Relaxed structures: Hf4CoIr3Sb4

A uniaxial stress strained Hf4CoIr3Sb4 along [111]. Positive strain is tensile. The atoms and the rest of the lattice relaxed, so that the only stress is the imposed one.

Hf4CoIr3Sb4 (P-43m), relaxed in r2SCAN (VASP):
{"group": "P-43m", "cell": {"a": 6.232}, "sites": [["Co", "1a", 0, 0, 0], ["Hf", "4e", 0.2465, 0.2465, 0.2465], ["Ir", "3c", 0, 0.5, 0.5], ["Sb", "4e", 0.2438, 0.2438, 0.7562]]}

Hf4CoIr3Sb4 (P-43m), -3% uniaxial strain along [111], relaxed in r2SCAN (VASP):
{"group": "R3m", "cell": {"a": 8.893, "c": 10.471}, "sites": [["Co", "3a", 0, 0, 0.2508], ["Hf", "3a", 0, 0, 0.4968], ["Hf", "9b", 0.1687, 0.3375, 0.8368], ["Ir", "9b", 0.1668, 0.3335, 0.5838], ["Sb", "3a", 0, 0, 0.005], ["Sb", "9b", 0.0075, 0.5037, 0.9953]]}

Hf4CoIr3Sb4 (P-43m), -3% uniaxial strain along [111], relaxed in PBEsol (VASP):
{"group": "R3m", "cell": {"a": 8.85, "c": 10.418}, "sites": [["Co", "3a", 0, 0, 0.2508], ["Hf", "3a", 0, 0, 0.4969], ["Hf", "9b", 0.1688, 0.3376, 0.8369], ["Ir", "9b", 0.1668, 0.3335, 0.5837], ["Sb", "3a", 0, 0, 0.005], ["Sb", "9b", 0.0076, 0.5038, 0.9951]]}

Hf4CoIr3Sb4 (P-43m), -1.5% uniaxial strain along [111], relaxed in r2SCAN (VASP):
{"group": "R3m", "cell": {"a": 8.852, "c": 10.633}, "sites": [["Co", "3a", 0, 0, 0.7504], ["Hf", "3a", 0, 0, 0.9966], ["Hf", "9b", 0.1689, 0.3377, 0.3355], ["Ir", "9b", 0.1667, 0.3334, 0.0835], ["Sb", "3a", 0, 0, 0.5056], ["Sb", "9b", 0.0079, 0.5039, 0.4967]]}

Hf4CoIr3Sb4 (P-43m), -1.5% uniaxial strain along [111], relaxed in PBEsol (VASP):
{"group": "R3m", "cell": {"a": 8.809, "c": 10.579}, "sites": [["Co", "3a", 0, 0, 0.7504], ["Hf", "3a", 0, 0, 0.9966], ["Hf", "9b", 0.1689, 0.3378, 0.3356], ["Ir", "9b", 0.1667, 0.3334, 0.0835], ["Sb", "3a", 0, 0, 0.5057], ["Sb", "9b", 0.008, 0.504, 0.4966]]}

Hf4CoIr3Sb4 (P-43m), +1.5% uniaxial strain along [111], relaxed in r2SCAN (VASP):
{"group": "R3m", "cell": {"a": 8.777, "c": 10.957}, "sites": [["Co", "3a", 0, 0, 0.2496], ["Hf", "3a", 0, 0, 0.4966], ["Hf", "9b", 0.1691, 0.3382, 0.8336], ["Ir", "9b", 0.0001, 0.5, 0.2498], ["Sb", "3a", 0, 0, 0.0066], ["Sb", "9b", 0.0087, 0.5043, 0.999]]}

Hf4CoIr3Sb4 (P-43m), +1.5% uniaxial strain along [111], relaxed in PBEsol (VASP):
{"group": "R3m", "cell": {"a": 8.732, "c": 10.902}, "sites": [["Co", "3a", 0, 0, 0.7496], ["Hf", "3a", 0, 0, 0.9964], ["Hf", "9b", 0.1692, 0.3383, 0.3336], ["Ir", "9b", 0.0001, 0.5, 0.7498], ["Sb", "3a", 0, 0, 0.5068], ["Sb", "9b", 0.0087, 0.5044, 0.4991]]}

Hf4CoIr3Sb4 (P-43m), +3% uniaxial strain along [111], relaxed in r2SCAN (VASP):
{"group": "R3m", "cell": {"a": 8.741, "c": 11.118}, "sites": [["Co", "3a", 0, 0, 0.2491], ["Hf", "3a", 0, 0, 0.4968], ["Hf", "9b", 0.1692, 0.3384, 0.8328], ["Ir", "9b", 0.0001, 0.5001, 0.2496], ["Sb", "3a", 0, 0, 0.007], ["Sb", "9b", 0.0091, 0.5045, 0.9999]]}

Hf4CoIr3Sb4 (P-43m), +3% uniaxial strain along [111], relaxed in PBEsol (VASP):
{"group": "R3m", "cell": {"a": 8.696, "c": 11.063}, "sites": [["Co", "3a", 0, 0, 0.7492], ["Hf", "3a", 0, 0, 0.9965], ["Hf", "9b", 0.1693, 0.3385, 0.3327], ["Ir", "9b", 0.0001, 0.5001, 0.7496], ["Sb", "3a", 0, 0, 0.5072], ["Sb", "9b", 0.0091, 0.5046, 0.5]]}

Hf4CoIr3Sb4 (P-43m), +3% uniaxial strain along [111], other dimensions held, relaxed in r2SCAN (VASP):
{"group": "R3m", "cell": {"a": 8.814, "c": 11.118}, "sites": [["Co", "3a", 0, 0, 0.2493], ["Hf", "3a", 0, 0, 0.4973], ["Hf", "9b", 0.1688, 0.3377, 0.8331], ["Ir", "9b", 0.0001, 0.5001, 0.2497], ["Sb", "3a", 0, 0, 0.0069], ["Sb", "9b", 0.0091, 0.5045, 0.9994]]}

Hf4CoIr3Sb4 (P-43m), +3% uniaxial strain along [111], other dimensions held, relaxed in PBEsol (VASP):
{"group": "R3m", "cell": {"a": 8.77, "c": 11.063}, "sites": [["Co", "3a", 0, 0, 0.7493], ["Hf", "3a", 0, 0, 0.997], ["Hf", "9b", 0.1689, 0.3379, 0.3331], ["Ir", "9b", 0.0001, 0.5001, 0.7497], ["Sb", "3a", 0, 0, 0.507], ["Sb", "9b", 0.0091, 0.5045, 0.4995]]}
